Relaxed structures: WN

One point defect at a time was put into WN: N vacancy; W vacancy; B interstitial. The perfect cell has 36 atoms. Its lattice was held, and the atoms relaxed.

A neutral N vacancy in WN (P-6m2), 36-atom cell, relaxed in PBEsol (VASP):
{"group": "R3m", "cell": {"a": 8.541, "c": 17.268}, "sites": [["N", "3a", 0, 0, 0.1103], ["N", "3a", 0, 0, 0.279], ["N", "3a", 0, 0, 0.447], ["N", "3a", 0, 0, 0.6146], ["N", "3a", 0, 0, 0.9411], ["N", "18c", 0.0005, 0.3323, 0.9442], ["N", "18c", 0.0018, 0.3337, 0.4442], ["W", "9b", 0.2198, 0.1099, 0.8595], ["W", "9b", 0.2206, 0.1103, 0.6957], ["W", "9b", 0.2209, 0.1105, 0.3615], ["W", "9b", 0.2215, 0.4429, 0.861], ["W", "9b", 0.2218, 0.4436, 0.694], ["W", "9b", 0.222, 0.4439, 0.1949]]}

A neutral W vacancy in WN (P-6m2), 36-atom cell, relaxed in PBEsol (VASP):
{"group": "R3m", "cell": {"a": 8.541, "c": 17.268}, "sites": [["N", "9b", 0.1076, 0.5538, 0.8347], ["N", "9b", 0.108, 0.554, 0.6636], ["N", "9b", 0.1089, 0.5545, 0.499], ["N", "9b", 0.1092, 0.5546, 0.3356], ["N", "9b", 0.1096, 0.2191, 0.3308], ["N", "9b", 0.11, 0.2201, 0.503], ["W", "3a", 0, 0, 0.2418], ["W", "3a", 0, 0, 0.4132], ["W", "3a", 0, 0, 0.5843], ["W", "3a", 0, 0, 0.752], ["W", "3a", 0, 0, 0.9226], ["W", "18c", 0.0005, 0.3345, 0.9168], ["W", "18c", 0.0014, 0.3346, 0.0836]]}

A neutral B interstitial in WN (P-6m2), 36-atom cell, relaxed in PBEsol (VASP):
{"group": "R3m", "cell": {"a": 8.541, "c": 17.268}, "sites": [["B", "3a", 0, 0, 0.8099], ["N", "3a", 0, 0, 0.1113], ["N", "3a", 0, 0, 0.2768], ["N", "3a", 0, 0, 0.4401], ["N", "3a", 0, 0, 0.5939], ["N", "3a", 0, 0, 0.7316], ["N", "3a", 0, 0, 0.9516], ["N", "18c", 0.0002, 0.3305, 0.7795], ["N", "18c", 0.0079, 0.3366, 0.9464], ["W", "9b", 0.2129, 0.4257, 0.3544], ["W", "9b", 0.2148, 0.4297, 0.5357], ["W", "9b", 0.2186, 0.1093, 0.1953], ["W", "9b", 0.2195, 0.4391, 0.1916], ["W", "9b", 0.2207, 0.4414, 0.0288], ["W", "9b", 0.2218, 0.4435, 0.6966]]}
